Crystal record: PbCu2SiTe4 (I222)

This crystal was built from BaCu2SiTe4 (I222) by replacing Ba by Pb.

The geometry is from r2SCAN (VASP, 520 eV cutoff) under symmetry constraints. Single-point runs followed with the hybrid HSE06 (VASP). Values from PBEsol (GPAW) and the machine-learned potential PET-OMat-S follow a separate relaxation.

Computing times, on virtual CPUs of a shared Intel Xeon server
Method | k-points | One run
r2SCAN (VASP) | 5×5×5 | not given
PBEsol (GPAW) | 5×5×5 | 2.7 min on 2 CPUs
SCAN (GPAW) | 5×5×5 | 4.5 min on 6 CPUs
TASK (GPAW) | 5×5×5 | 3.8 min on 4 CPUs
B1WC (VASP) | 3×3×3 | not given
HSE06 (VASP) | 3×3×3 | not given
PET-OMat-S | n/a | under 1 s on 1 CPU
One run is the wall time to compute the 8-atom cell from scratch, at fixed geometry with those k-points, plus any analysis of its bands, orbitals and charges, which differs between methods.

A machine-learned potential finds that this structure, once disturbed, distorts and gains at least 36 meV per atom. Spin-orbit coupling is left out of the properties listed below, though the crystal holds Pb and Te. Optical values are for the mean permittivity over polarisations, from direct transitions, broadened by 0.1 eV or more, and lack excitons, local fields and phonons. They have a k-mesh of their own (8×8×8), which can leave them a few per cent off. For HSE06 they come from the transitions of r2SCAN, all moved by the difference between the direct gaps, which can jump by a few tenths of an eV where that gap changes its k-point or its bands. The onset of absorption is not the band gap. In tests on known crystals, it was typically 23% too low in PBEsol and 8% too low in r2SCAN, but 9% too high with the hybrid HSE06. In tests on known crystals, the index and extinction at 193 nm were typically 0.1 off, and at times 0.6. A method whose gap is too narrow can find absorption in a crystal that is really transparent at that wavelength.

data_PbCu2SiTe4
_symmetry_space_group_name_H-M 'I222'
_symmetry_Int_Tables_number 23
_cell_length_a 7.021
_cell_length_b 7.803
_cell_length_c 8.378
_cell_angle_alpha 90
_cell_angle_beta 90
_cell_angle_gamma 90
loop_
_atom_site_label
_atom_site_fract_x
_atom_site_fract_y
_atom_site_fract_z
Si1 0 0 0.5
Cu1 0 0.5 0.1533
Te1 0.2871 0.314 0.172
Pb1 0 0 0

Si has 4 Te at 2.53 Å.

Property | r2SCAN | HSE06 | PBEsol | PET-OMat-S
Band gap (eV) | 0.21 | 0.64 | 0.00 | n/a
Formation energy (eV/atom) | −0.099 | n/a | −0.023 | −0.068
Volume per atom (Å³) | 28.69 | n/a | 26.48 | 28.70
Onset of strong absorption (10 per μm), in eV | 1.56 | 1.94 | n/a | n/a
Reflectance at 589 nm (%) | 44.2 | 42.5 | 49.1 | n/a
Refractive index at 589 nm | 4.26 | 4.56 | 4.35 | n/a
Extinction coefficient at 193 nm | 1.95 | 2.15 | 2.07 | n/a

The r2SCAN gap is so narrow that the bands may be crossed or inverted.

At 0 K, PET-OMat-S finds it unstable, with imaginary vibration at the zone centre (down to 48i cm⁻¹).